Relaxed structures: Ga6P5Sb

Films of Ga6P5Sb with (010) faces were cut to different thicknesses. Each has the bulk's composition, and bare surfaces. Indices refer to the conventional cell of the ordered crystal (Cm). On the hexagonal axes of the simpler crystal in which P and Sb aren't told apart, (010) is of the type {11-20}. The in-plane lattice was held at the bulk's, and all atoms relaxed.

Ga6P5Sb (Cm), relaxed in r2SCAN+rVV10:
{"group": "Cm", "cell": {"a": 6.772, "b": 11.738, "c": 6.845, "beta": 109.14}, "sites": [["Ga", "2a", 0.2966, 0.5, 0.3151], ["Ga", "2a", 0.3997, 0.5, 0.6921], ["Ga", "4b", 0.2564, 0.1831, 0.313], ["Ga", "4b", 0.3979, 0.1713, 0.6919], ["P", "2a", 0.2701, 0, 0.7988], ["P", "4b", 0.2763, 0.3348, 0.8285], ["P", "4b", 0.3898, 0.3348, 0.1718], ["Sb", "2a", 0.3929, 0, 0.1836]]}

The (010) surface of Ga6P5Sb (Cm), 5.9 Å film, relaxed in HSE06:
12
Lattice="6.8761 -0.0031 0 -2.2309 6.435 0 0 0 17.3057" pbc="T T F"
P 4.371 4.151 6.514
P -0.304 4.534 6.558
Ga 3.95 1.919 6.796
Ga 2.025 0.382 6.966
Sb 5.303 0.527 8.653
P 0.714 1.464 8.653
Ga 0.758 3.909 8.653
Ga 3.243 4.284 8.653
Ga 2.025 0.382 10.34
Ga 3.95 1.919 10.51
P -0.304 4.534 10.748
P 4.371 4.151 10.792

The (010) surface of Ga6P5Sb (Cm), 5.9 Å film, relaxed in PBEsol:
12
Lattice="6.8467 0.0008 0 -2.2178 6.3994 0 0 0 17.3057" pbc="T T F"
P 4.406 4.164 6.525
P -0.233 4.523 6.556
Ga 3.889 1.944 6.798
Ga 2.006 0.401 7.011
Sb 5.173 0.467 8.653
P 0.631 1.428 8.653
Ga 0.776 3.864 8.653
Ga 3.275 4.178 8.653
Ga 2.006 0.401 10.295
Ga 3.889 1.944 10.507
P -0.233 4.523 10.75
P 4.406 4.164 10.781

The (010) surface of Ga6P5Sb (Cm), 5.9 Å film, relaxed in r2SCAN:
12
Lattice="6.8614 0.0015 0 -2.2218 6.4192 0 0 0 17.3057" pbc="T T F"
P 4.379 4.145 6.521
P -0.278 4.537 6.564
Ga 3.927 1.922 6.791
Ga 2.018 0.397 6.972
Sb 5.256 0.513 8.653
P 0.693 1.452 8.653
Ga 0.77 3.889 8.653
Ga 3.245 4.25 8.653
Ga 2.018 0.397 10.333
Ga 3.927 1.922 10.515
P -0.278 4.537 10.742
P 4.379 4.145 10.785

The (010) surface of Ga6P5Sb (Cm), 5.9 Å film, relaxed in r2SCAN+rVV10:
12
Lattice="6.8444 -0.0011 0 -2.2188 6.3976 0 0 0 17.3057" pbc="T T F"
P 4.379 4.14 6.524
P -0.26 4.519 6.566
Ga 3.905 1.923 6.79
Ga 2.008 0.398 6.977
Sb 5.217 0.5 8.653
P 0.673 1.436 8.653
Ga 0.773 3.864 8.653
Ga 3.246 4.223 8.653
Ga 2.008 0.398 10.328
Ga 3.905 1.923 10.516
P -0.26 4.519 10.74
P 4.379 4.14 10.782

The (010) surface of Ga6P5Sb (Cm), 11.7 Å film, relaxed in HSE06:
24
Lattice="6.8761 -0.0031 0 -2.2309 6.435 0 0 0 23.1757" pbc="T T F"
P 4.34 4.145 6.418
P -0.351 4.556 6.552
Ga 3.986 1.922 6.813
Ga 2.069 0.388 7.037
Ga 3.173 4.431 8.502
Sb 5.379 0.626 8.636
Ga 0.756 3.891 8.581
P 0.818 1.489 8.72
P 4.333 3.903 10.535
P -0.45 4.639 10.561
Ga 1.869 0.628 10.718
Ga 4.179 1.537 10.829
Ga 3.063 4.755 12.347
Ga 0.754 3.846 12.457
P 5.449 0.686 12.641
P 0.665 1.422 12.615
Sb 4.263 3.844 14.539
P -0.297 4.706 14.456
Ga 1.872 0.674 14.595
Ga 4.289 1.213 14.674
Ga 0.954 3.605 16.139
Ga 2.871 5.14 16.363
P 0.765 1.338 16.624
P 5.456 0.928 16.757

The (010) surface of Ga6P5Sb (Cm), 11.7 Å film, relaxed in PBEsol:
24
Lattice="6.8467 0.0008 0 -2.2178 6.3994 0 0 0 23.1757" pbc="T T F"
P 4.344 4.158 6.427
P -0.314 4.545 6.57
Ga 3.955 1.946 6.847
Ga 2.077 0.404 7.085
Ga 3.162 4.362 8.507
Ga 0.757 3.866 8.603
Sb 5.319 0.598 8.652
P 0.8 1.477 8.744
P 4.314 3.875 10.532
P -0.436 4.618 10.564
Ga 1.861 0.627 10.722
Ga 4.153 1.525 10.847
Ga 3.044 4.724 12.329
Ga 0.753 3.827 12.453
P 5.423 0.676 12.644
P 0.673 1.418 12.611
P -0.309 4.677 14.431
Sb 4.21 3.798 14.524
Ga 1.866 0.667 14.573
Ga 4.271 1.162 14.669
Ga 0.968 3.603 16.091
Ga 2.846 5.146 16.329
P 0.794 1.345 16.605
P 5.453 0.958 16.749

The (010) surface of Ga6P5Sb (Cm), 11.7 Å film, relaxed in r2SCAN:
24
Lattice="6.8614 0.0015 0 -2.2218 6.4192 0 0 0 23.1757" pbc="T T F"
P 4.338 4.145 6.43
P -0.334 4.556 6.569
Ga 3.968 1.928 6.813
Ga 2.071 0.402 7.045
Ga 3.166 4.408 8.509
Sb 5.352 0.62 8.633
Ga 0.764 3.881 8.593
P 0.816 1.485 8.726
P 4.322 3.891 10.538
P -0.44 4.63 10.566
Ga 1.869 0.63 10.718
Ga 4.166 1.53 10.83
Ga 3.055 4.74 12.346
Ga 0.758 3.839 12.457
P 5.433 0.682 12.638
P 0.671 1.421 12.61
P -0.294 4.695 14.45
Sb 4.241 3.83 14.542
Ga 1.874 0.671 14.583
Ga 4.277 1.199 14.666
Ga 0.96 3.612 16.13
Ga 2.857 5.137 16.362
P 0.777 1.346 16.607
P 5.449 0.935 16.745

The (010) surface of Ga6P5Sb (Cm), 11.7 Å film, relaxed in r2SCAN+rVV10:
24
Lattice="6.8444 -0.0011 0 -2.2188 6.3976 0 0 0 23.1757" pbc="T T F"
P 4.33 4.137 6.437
P -0.325 4.539 6.579
Ga 3.954 1.926 6.825
Ga 2.066 0.402 7.059
Ga 3.158 4.386 8.515
Sb 5.329 0.613 8.645
Ga 0.762 3.864 8.603
P 0.81 1.476 8.738
P 4.31 3.875 10.539
P -0.438 4.614 10.567
Ga 1.864 0.626 10.723
Ga 4.153 1.522 10.837
Ga 3.043 4.721 12.339
Ga 0.755 3.825 12.453
P 5.419 0.676 12.637
P 0.671 1.416 12.609
P -0.3 4.675 14.438
Sb 4.22 3.812 14.531
Ga 1.872 0.666 14.573
Ga 4.267 1.187 14.66
Ga 0.957 3.601 16.117
Ga 2.845 5.125 16.35
P 0.785 1.34 16.597
P 5.439 0.938 16.738

The (010) surface of Ga6P5Sb (Cm), 17.6 Å film, relaxed in HSE06:
36
Lattice="6.8761 -0.0031 0 -2.2309 6.435 0 0 0 29.0457" pbc="T T F"
P 4.347 4.164 6.4
P -0.342 4.565 6.559
Ga 3.984 1.941 6.775
Ga 2.072 0.401 7.03
Ga 3.178 4.437 8.484
Sb 5.379 0.635 8.584
Ga 0.76 3.9 8.594
P 0.817 1.496 8.714
P 4.34 3.918 10.515
P -0.439 4.64 10.582
Ga 1.872 0.63 10.705
Ga 4.178 1.553 10.767
Ga 3.072 4.748 12.336
Ga 0.761 3.858 12.505
P 5.447 0.681 12.564
P 0.655 1.427 12.597
Ga 1.88 0.622 14.523
Ga 4.253 1.292 14.523
Sb 4.266 3.89 14.523
P -0.258 4.678 14.523
P 0.655 1.427 16.449
P 5.447 0.681 16.482
Ga 0.761 3.858 16.541
Ga 3.072 4.748 16.709
Ga 1.872 0.63 18.341
Ga 4.178 1.553 18.278
P 4.34 3.918 18.531
P -0.439 4.64 18.464
P 0.817 1.496 20.332
Sb 5.379 0.635 20.461
Ga 0.76 3.9 20.452
Ga 3.178 4.437 20.562
Ga 2.072 0.401 22.016
Ga 3.984 1.941 22.27
P -0.342 4.565 22.487
P 4.347 4.164 22.646

The (010) surface of Ga6P5Sb (Cm), 17.6 Å film, relaxed in PBEsol:
36
Lattice="6.8467 0.0008 0 -2.2178 6.3994 0 0 0 29.0457" pbc="T T F"
P 4.359 4.187 6.429
P -0.297 4.557 6.598
Ga 3.947 1.976 6.82
Ga 2.08 0.423 7.101
Ga 3.171 4.368 8.509
Sb 5.312 0.607 8.606
Ga 0.766 3.874 8.638
P 0.792 1.483 8.761
P 4.327 3.892 10.531
P -0.418 4.62 10.609
Ga 1.862 0.63 10.731
Ga 4.148 1.543 10.792
Ga 3.057 4.716 12.338
Ga 0.767 3.833 12.52
P 5.412 0.669 12.575
P 0.654 1.419 12.613
Ga 1.872 0.62 14.523
Ga 4.226 1.272 14.523
Sb 4.241 3.861 14.523
P -0.242 4.654 14.523
P 0.654 1.419 16.433
P 5.412 0.669 16.471
Ga 0.767 3.833 16.526
Ga 3.057 4.716 16.708
Ga 1.862 0.63 18.315
Ga 4.148 1.543 18.253
P -0.418 4.62 18.437
P 4.327 3.892 18.514
P 0.792 1.483 20.285
Sb 5.312 0.607 20.439
Ga 0.766 3.874 20.408
Ga 3.171 4.368 20.537
Ga 2.08 0.423 21.945
Ga 3.947 1.976 22.226
P -0.297 4.557 22.447
P 4.359 4.187 22.617

The (010) surface of Ga6P5Sb (Cm), 17.6 Å film, relaxed in r2SCAN:
36
Lattice="6.8614 0.0015 0 -2.2218 6.4192 0 0 0 29.0457" pbc="T T F"
P 4.347 4.165 6.418
P -0.324 4.566 6.583
Ga 3.964 1.949 6.783
Ga 2.073 0.417 7.046
Ga 3.171 4.416 8.498
Sb 5.35 0.629 8.588
Ga 0.769 3.889 8.613
P 0.813 1.492 8.73
P 4.33 3.907 10.523
P -0.427 4.632 10.594
Ga 1.872 0.632 10.715
Ga 4.164 1.548 10.775
Ga 3.064 4.735 12.339
Ga 0.769 3.851 12.51
P 5.428 0.677 12.568
P 0.659 1.425 12.602
Ga 1.882 0.622 14.523
Ga 4.24 1.287 14.523
Sb 4.255 3.879 14.523
P -0.245 4.669 14.523
P 0.659 1.425 16.443
P 5.428 0.677 16.478
Ga 0.769 3.851 16.535
Ga 3.064 4.735 16.707
Ga 1.872 0.632 18.331
Ga 4.164 1.548 18.27
P 4.33 3.907 18.522
P -0.427 4.632 18.452
P 0.813 1.492 20.316
Ga 0.769 3.889 20.433
Sb 5.35 0.629 20.458
Ga 3.171 4.416 20.548
Ga 2.073 0.417 21.999
Ga 3.964 1.949 22.263
P -0.324 4.566 22.463
P 4.347 4.165 22.628

The (010) surface of Ga6P5Sb (Cm), 17.6 Å film, relaxed in r2SCAN+rVV10:
36
Lattice="6.8444 -0.0011 0 -2.2188 6.3976 0 0 0 29.0457" pbc="T T F"
P 4.34 4.159 6.435
P -0.313 4.549 6.604
Ga 3.949 1.949 6.802
Ga 2.068 0.418 7.07
Ga 3.164 4.394 8.514
Sb 5.325 0.622 8.607
Ga 0.768 3.872 8.635
P 0.805 1.482 8.752
P 4.32 3.892 10.535
P -0.424 4.616 10.608
Ga 1.865 0.629 10.729
Ga 4.149 1.541 10.79
Ga 3.055 4.715 12.344
Ga 0.768 3.836 12.518
P 5.412 0.671 12.574
P 0.656 1.42 12.61
Ga 1.876 0.621 14.523
Ga 4.227 1.277 14.523
Sb 4.242 3.862 14.523
P -0.243 4.654 14.523
P 0.656 1.42 16.435
P 5.412 0.671 16.471
Ga 0.768 3.836 16.528
Ga 3.055 4.715 16.702
Ga 1.865 0.629 18.316
Ga 4.149 1.541 18.256
P -0.424 4.616 18.438
P 4.32 3.892 18.511
P 0.805 1.482 20.294
Sb 5.325 0.622 20.439
Ga 0.768 3.872 20.411
Ga 3.164 4.394 20.532
Ga 2.068 0.418 21.975
Ga 3.949 1.949 22.243
P -0.313 4.549 22.441
P 4.34 4.159 22.61
